Monoclinic K2Hg2STeSe from first principles

K2Hg2STeSe was derived from K2Cd2STe2 (C2/m) by replacing 50% of the Te by Se in an ordered pattern, then replacing Cd by Hg.

VASP relaxed the cell in PBEsol, with PBE PAW potentials (S, K_sv, Se, Te, Hg), a 500 eV cutoff, Gaussian smearing of 0.02 eV. That geometry also served for the hybrid HSE06 (VASP). A copy was also relaxed with the machine-learned potential MACE-MPA-0.

Computing times, on virtual CPUs of a shared Intel Xeon server
Method | k-points | One run
PBEsol (VASP) | 6×6×6 | not given
r2SCAN (GPAW) | 6×6×6 | 9.2 min on 8 CPUs
PBEsol0 (VASP) | 3×3×3 | not given
HSE06 (VASP) | 3×3×3 | not given
MACE-MPA-0 | n/a | under 1 s on 1 CPU
One run is the wall time to compute the 7-atom cell from scratch, at fixed geometry with those k-points, plus any analysis of its bands, orbitals and charges, which differs between methods.

A machine-learned potential finds that this structure, once disturbed, distorts and gains at least 12 meV per atom. Spin-orbit coupling is left out of the properties listed below, though the crystal holds Hg and Te. The formation energy's elemental references include the S8 molecule.

data_K2Hg2STeSe
_symmetry_space_group_name_H-M 'Cm'
_symmetry_Int_Tables_number 8
_cell_length_a 14.451
_cell_length_b 4.444
_cell_length_c 8.189
_cell_angle_alpha 90
_cell_angle_beta 123.57
_cell_angle_gamma 90
loop_
_atom_site_label
_atom_site_fract_x
_atom_site_fract_y
_atom_site_fract_z
S1 0.9962 0 0.0126
K1 0.5567 0 0.8216
K2 0.4426 0 0.207
Hg1 0.8099 0 0.693
Hg2 0.1989 0 0.2799
Se1 0.8221 0 0.3603
Te1 0.1736 0 0.6256

Band gap (eV): PBEsol gives 0.52, HSE06 gives 1.35
Formation energy (eV/atom): PBEsol gives −0.610, MACE-MPA-0 gives −0.629
Volume per atom (Å³): PBEsol gives 31.30, MACE-MPA-0 gives 33.87
Bulk modulus (GPa): MACE-MPA-0 gives 14

In PBEsol the gap is direct; the valence edge is mainly Te p and S p. The hybrid PBEsol0 in the program VASP disagrees on the band gap, giving 1.87 eV. MS-B86bl in the program VASP has no result, as its relaxation didn't settle in 14 steps.

At 0 K, MACE-MPA-0 finds a vibration that is very soft or unstable.